Relaxed structures: WSi2

In WSi2, one W atom in 9 was replaced by Mn, Mo or Hf. All runs used one cell of 27 atoms, in which the atoms and the lattice relaxed.

Mn substituting for W in WSi2 (I4/mmm), 1 in 9, spin-polarized, relaxed in PBE (VASP):
{"group": "I4/mmm", "cell": {"a": 9.653, "c": 7.829}, "sites": [["Mn", "2a", 0, 0, 0], ["Si", "4e", 0, 0, 0.3312], ["Si", "16m", 0.1647, 0.1647, 0.1631], ["Si", "16n", 0, 0.3329, 0.3335], ["W", "8h", 0.1657, 0.1657, 0.5], ["W", "8i", 0, 0.3336, 0]]}

Mo substituting for W in WSi2 (I4/mmm), 1 in 9, relaxed in PBE (VASP):
{"group": "I4/mmm", "cell": {"a": 9.686, "c": 7.867}, "sites": [["Mo", "2a", 0, 0, 0], ["Si", "4e", 0, 0, 0.3345], ["Si", "16m", 0.1665, 0.1665, 0.1653], ["Si", "16n", 0, 0.3332, 0.3345], ["W", "8h", 0.1665, 0.1665, 0.5], ["W", "8i", 0, 0.3332, 0]]}

Hf substituting for W in WSi2 (I4/mmm), 1 in 9, relaxed in PBE (VASP):
{"group": "I4/mmm", "cell": {"a": 9.732, "c": 7.94}, "sites": [["Hf", "2a", 0, 0, 0], ["Si", "4e", 0, 0, 0.3364], ["Si", "16m", 0.1695, 0.1695, 0.1672], ["Si", "16n", 0, 0.3328, 0.3345], ["W", "8h", 0.1672, 0.1672, 0.5], ["W", "8i", 0, 0.3344, 0]]}
